Orthorhombic BaLiCuO2 from first principles

This crystal was built from BaCu2O2 (I41/amd) by making a 1 + 1 superlattice of Cu and Li (001) planes.

How was it computed?
Structure relaxed by HSE06 in the program VASP. Also run on that structure: MS2 (VASP). Relaxed separately: r2SCAN (VASP) and the machine-learned potential MACE-MPA-0.

Computing times, on virtual CPUs of a shared Intel Xeon server
Method | k-points | One run
HSE06 (VASP) | 3×3×3 | 7 min on 8 CPUs
r2SCAN (VASP) | 5×5×5 | 5.3 min on 4 CPUs
MS2 (VASP) | 5×5×5 | 17 min on 1 CPU
Hartree-Fock (VASP) | 3×3×3 | 5.5 min on 8 CPUs
MACE-MPA-0 | n/a | under 1 s on 1 CPU
One run is the wall time to compute the 10-atom cell from scratch, at fixed geometry with those k-points, plus any analysis of its bands, orbitals and charges, which differs between methods. Semilocal runs correct the energies, forces and stresses of HSE06 (VASP) for a coarse k-mesh, and a single run's time leaves them out.

The HSE06 k-mesh is coarse, which can put its gap about 0.05 eV off.

What does the calculation predict?
Property | Method and value
Band gap (eV) | HSE06 gives 3.49, r2SCAN gives 2.44, MS2 gives 2.27
Formation energy (eV/atom) | HSE06 gives −1.747, r2SCAN gives −1.843, MACE-MPA-0 gives −1.723
Volume per atom (Å³) | HSE06 gives 16.26, r2SCAN gives 16.17, MACE-MPA-0 gives 16.43
Bulk modulus (GPa) | MACE-MPA-0 gives 63
Harmonic-mean electron mass (m_e) | r2SCAN gives 0.510
Harmonic-mean hole mass (m_e) | r2SCAN gives 0.96

In HSE06 the gap is indirect; the conduction edge is mainly Ba d and Cu p. Hartree-Fock typically makes a semiconductor's gap 5.9 eV too wide. Hartree-Fock in the program VASP disagrees on the band gap, giving 10.99 eV.

What is known of its stability?
At 0 K, MACE-MPA-0 finds it unstable, with imaginary vibration at the zone centre (down to 117i cm⁻¹).

Where are the atoms?
data_BaLiCuO2
_symmetry_space_group_name_H-M 'Imma'
_symmetry_Int_Tables_number 74
_cell_length_a 5.532
_cell_length_b 5.814
_cell_length_c 10.112
_cell_angle_alpha 90
_cell_angle_beta 90
_cell_angle_gamma 90
loop_
_atom_site_label
_atom_site_fract_x
_atom_site_fract_y
_atom_site_fract_z
O1 0 0.25 0.3687
O2 0 0.75 0.1092
Li1 0 0 0
Cu1 0.25 0.25 0.25
Ba1 0 0.25 0.6329

Ba has 6 O at 2.61 to 2.91 Å.